Relaxed structures: TaNbW5Mo

Biaxial strain was applied to TaNbW5Mo in the (0001) plane. Positive strain is tensile. The atoms and the rest of the lattice relaxed, so that the only stress is the imposed one.

TaNbW5Mo (R3m), relaxed in PBEsol (VASP):
{"group": "R3m", "cell": {"a": 4.497, "c": 22.007}, "sites": [["Mo", "3a", 0, 0, 0.5004], ["Nb", "3a", 0, 0, 0.75], ["Ta", "3a", 0, 0, 0.9997], ["W", "3a", 0, 0, 0.127], ["W", "3a", 0, 0, 0.25], ["W", "3a", 0, 0, 0.3754], ["W", "3a", 0, 0, 0.6229], ["W", "3a", 0, 0, 0.8746]]}

TaNbW5Mo (R3m), -1.6% biaxial strain in the (0001) plane, relaxed in r2SCAN (VASP):
{"group": "R3m", "cell": {"a": 4.453, "c": 22.508}, "sites": [["Mo", "3a", 0, 0, 0.4996], ["Nb", "3a", 0, 0, 0.25], ["Ta", "3a", 0, 0, 0.0004], ["W", "3a", 0, 0, 0.1253], ["W", "3a", 0, 0, 0.3771], ["W", "3a", 0, 0, 0.6247], ["W", "3a", 0, 0, 0.75], ["W", "3a", 0, 0, 0.8729]]}

TaNbW5Mo (R3m), -1.6% biaxial strain in the (0001) plane, relaxed in PBEsol (VASP):
{"group": "R3m", "cell": {"a": 4.425, "c": 22.364}, "sites": [["Mo", "3a", 0, 0, 0.4996], ["Nb", "3a", 0, 0, 0.2498], ["Ta", "3a", 0, 0, 0.0004], ["W", "3a", 0, 0, 0.1253], ["W", "3a", 0, 0, 0.377], ["W", "3a", 0, 0, 0.6247], ["W", "3a", 0, 0, 0.7501], ["W", "3a", 0, 0, 0.8731]]}

TaNbW5Mo (R3m), -0.8% biaxial strain in the (0001) plane, relaxed in r2SCAN (VASP):
{"group": "R3m", "cell": {"a": 4.489, "c": 22.313}, "sites": [["Mo", "3a", 0, 0, 0.4996], ["Nb", "3a", 0, 0, 0.25], ["Ta", "3a", 0, 0, 0.0004], ["W", "3a", 0, 0, 0.1253], ["W", "3a", 0, 0, 0.3772], ["W", "3a", 0, 0, 0.6247], ["W", "3a", 0, 0, 0.75], ["W", "3a", 0, 0, 0.8728]]}

TaNbW5Mo (R3m), -0.8% biaxial strain in the (0001) plane, relaxed in PBEsol (VASP):
{"group": "R3m", "cell": {"a": 4.461, "c": 22.18}, "sites": [["Mo", "3a", 0, 0, 0.4996], ["Nb", "3a", 0, 0, 0.2499], ["Ta", "3a", 0, 0, 0.0004], ["W", "3a", 0, 0, 0.1254], ["W", "3a", 0, 0, 0.377], ["W", "3a", 0, 0, 0.6247], ["W", "3a", 0, 0, 0.7501], ["W", "3a", 0, 0, 0.873]]}

TaNbW5Mo (R3m), +0.8% biaxial strain in the (0001) plane, relaxed in r2SCAN (VASP):
{"group": "R3m", "cell": {"a": 4.561, "c": 21.981}, "sites": [["Mo", "3a", 0, 0, 0.5003], ["Nb", "3a", 0, 0, 0.7499], ["Ta", "3a", 0, 0, 0.9997], ["W", "3a", 0, 0, 0.1273], ["W", "3a", 0, 0, 0.2502], ["W", "3a", 0, 0, 0.3753], ["W", "3a", 0, 0, 0.6226], ["W", "3a", 0, 0, 0.8747]]}

TaNbW5Mo (R3m), +0.8% biaxial strain in the (0001) plane, relaxed in PBEsol (VASP):
{"group": "R3m", "cell": {"a": 4.533, "c": 21.852}, "sites": [["Mo", "3a", 0, 0, 0.4997], ["Nb", "3a", 0, 0, 0.25], ["Ta", "3a", 0, 0, 0.0003], ["W", "3a", 0, 0, 0.1254], ["W", "3a", 0, 0, 0.3772], ["W", "3a", 0, 0, 0.6246], ["W", "3a", 0, 0, 0.7499], ["W", "3a", 0, 0, 0.8729]]}

TaNbW5Mo (R3m), +1.6% biaxial strain in the (0001) plane, relaxed in r2SCAN (VASP):
{"group": "R3m", "cell": {"a": 4.597, "c": 21.841}, "sites": [["Mo", "3a", 0, 0, 0.4997], ["Nb", "3a", 0, 0, 0.2502], ["Ta", "3a", 0, 0, 0.0003], ["W", "3a", 0, 0, 0.1253], ["W", "3a", 0, 0, 0.3774], ["W", "3a", 0, 0, 0.6247], ["W", "3a", 0, 0, 0.7497], ["W", "3a", 0, 0, 0.8726]]}

TaNbW5Mo (R3m), +1.6% biaxial strain in the (0001) plane, relaxed in PBEsol (VASP):
{"group": "R3m", "cell": {"a": 4.569, "c": 21.71}, "sites": [["Mo", "3a", 0, 0, 0.4997], ["Nb", "3a", 0, 0, 0.2501], ["Ta", "3a", 0, 0, 0.0003], ["W", "3a", 0, 0, 0.1254], ["W", "3a", 0, 0, 0.3773], ["W", "3a", 0, 0, 0.6246], ["W", "3a", 0, 0, 0.7498], ["W", "3a", 0, 0, 0.8728]]}

TaNbW5Mo (R3m), +1.6% biaxial strain in the (0001) plane, other dimensions held, relaxed in r2SCAN (VASP):
{"group": "R3m", "cell": {"a": 4.597, "c": 22.137}, "sites": [["Mo", "3a", 0, 0, 0.4996], ["Nb", "3a", 0, 0, 0.2501], ["Ta", "3a", 0, 0, 0.0003], ["W", "3a", 0, 0, 0.1253], ["W", "3a", 0, 0, 0.3775], ["W", "3a", 0, 0, 0.6247], ["W", "3a", 0, 0, 0.7498], ["W", "3a", 0, 0, 0.8726]]}

TaNbW5Mo (R3m), +1.6% biaxial strain in the (0001) plane, other dimensions held, relaxed in PBEsol (VASP):
{"group": "R3m", "cell": {"a": 4.569, "c": 22.007}, "sites": [["Mo", "3a", 0, 0, 0.4997], ["Nb", "3a", 0, 0, 0.25], ["Ta", "3a", 0, 0, 0.0003], ["W", "3a", 0, 0, 0.1253], ["W", "3a", 0, 0, 0.3773], ["W", "3a", 0, 0, 0.6247], ["W", "3a", 0, 0, 0.7499], ["W", "3a", 0, 0, 0.8728]]}
